Cubic Ti4FeRu3Al8 from first principles

Ti4FeRu3Al8 was modelled from TiRuAl2 (F-43m) by replacing 25% of the Ru by Fe in an ordered pattern.

How was it computed?
VASP relaxed the cell in HSE06, with PBE PAW potentials (Al, Ti_sv, Fe, Ru_pv), a 450 eV cutoff, Gaussian smearing of 0.02 eV, 25% exact exchange screened at 0.2 1/Å, and energies, forces and stresses corrected to twice the k-points along each axis by r2SCAN's change. A copy was also relaxed with r2SCAN (VASP) and the machine-learned potential MACE-MPA-0+D3(BJ).

Computing times, on virtual CPUs of a shared Intel Xeon server
Method | k-points | One run
HSE06 (VASP) | 3×3×3 | 6.1 min on 16 CPUs
r2SCAN (VASP) | 4×4×4 | 3.2 min on 1 CPU
SCAN (VASP) | 4×4×4 | 5.2 min on 1 CPU
ωB97X (VASP) | 2×2×2 | 5.6 min on 4 CPUs
MACE-MPA-0+D3(BJ) | n/a | under 1 s on 1 CPU
One run is the wall time to compute the 16-atom cell from scratch, at fixed geometry with those k-points, plus any analysis of its bands, orbitals and charges, which differs between methods. Semilocal runs correct the energies, forces and stresses of HSE06 (VASP) for a coarse k-mesh, and a single run's time leaves them out.

The properties listed below are for a state with no moment on Fe. The HSE06 k-mesh is coarse, which can put its gap about 0.05 eV off.

Where are the atoms?
The crystal is cubic, P-43m (No. 215), with a = 6.056 Å. Its sites are Al 4e (0.248, 0.248, 0.248), 1b (1/2, 1/2, 1/2), 3d (0, 0, 1/2); Ti 4e (0.245, 0.245, 0.755); Fe 1a (0, 0, 0); Ru 3c (0, 1/2, 1/2).

What does the calculation predict?
Band gap (eV): HSE06 gives 0.65, r2SCAN gives 0.53
Formation energy (eV/atom): HSE06 gives −0.544, r2SCAN gives −0.552, MACE-MPA-0+D3(BJ) gives −0.483
Volume per atom (Å³): HSE06 gives 13.88, r2SCAN gives 14.07, MACE-MPA-0+D3(BJ) gives 14.05
Bulk modulus (GPa): MACE-MPA-0+D3(BJ) gives 182

ωB97X typically makes a semiconductor's gap 4.2 eV too wide. The hybrid ωB97X in the program VASP disagrees on the band gap, giving 4.38 eV. vdW-DF2 typically makes a semiconductor's gap 1.0 eV too narrow. VdW-DF2 in the program VASP disagrees on the band gap, giving 0.25 eV.

What is known of its stability?
At 0 K, MACE-MPA-0+D3(BJ) finds no imaginary vibration at the zone centre.